AgCdInS3 (Cm)

The starting structure is a calculated one, made by putting other elements into a structure from the Materials Project or the Crystallography Open Database and relaxing it with the learned potential PET-OMat.

HSE06: hybrid DFT (our DFT code), gave the structure
r2SCAN: meta-GGA DFT (our DFT code), relaxed for itself
r2SCAN+D3(BJ)+SOC: meta-GGA DFT (our DFT code), at the HSE06 geometry

Computing times, on virtual CPUs of a shared AMD EPYC server
Method | k-points | One run
HSE06 (our DFT code) | 7×5×7 | 2.3 min on 4 CPUs
r2SCAN (our DFT code) | 7×5×7 | 2 min on 1 CPU
r2SCAN+D3(BJ)+SOC (our DFT code) | 7×5×7 | 2.3 min on 2 CPUs
HISS (our DFT code) | 4×3×4 | 1.9 min on 1 CPU
One run is the wall time to compute the 6-atom cell from scratch, at fixed geometry with those k-points, plus any analysis of its bands, orbitals and charges, which differs between methods. Semilocal runs correct the energies, forces and stresses of HISS (our DFT code) for a coarse k-mesh, and a single run's time leaves them out.

The formation energy's elemental references include the S8 molecule.

Property | Method and value
Band gap (eV) | HSE06 gives 1.26, r2SCAN gives 0.59, r2SCAN+D3(BJ)+SOC gives 0.60
Formation energy (eV/atom) | HSE06 gives −0.623, r2SCAN gives −0.657
Volume per atom (Å³) | HSE06 gives 25.09, r2SCAN gives 24.92
Harmonic-mean electron mass (m_e) | r2SCAN gives 0.129

Local-orbital LDA in the program GPAW disagrees on the band gap, giving 0.00 eV. PBEsol in our DFT code disagrees on the band gap, giving 0.10 eV.

At 0 K, PBEsol in our DFT code finds no imaginary vibration at the zone centre.

data_AgCdInS3
_symmetry_space_group_name_H-M 'Cm'
_symmetry_Int_Tables_number 8
_cell_length_a 13.732
_cell_length_b 4.104
_cell_length_c 5.92
_cell_angle_alpha 90
_cell_angle_beta 115.51
_cell_angle_gamma 90
loop_
_atom_site_label
_atom_site_fract_x
_atom_site_fract_y
_atom_site_fract_z
S1 0.1688 0 0.4389
S2 0.5016 0 0.7492
S3 0.8284 0 0.0807
Ag1 0.0003 0 0.0048
Cd1 0.336 0 0.3408
In1 0.6638 0 0.6824

Cd has 4 S at 2.51 to 2.60 Å; In has 4 S at 2.42 to 2.53 Å; Ag has 4 S at 2.55 to 2.61 Å.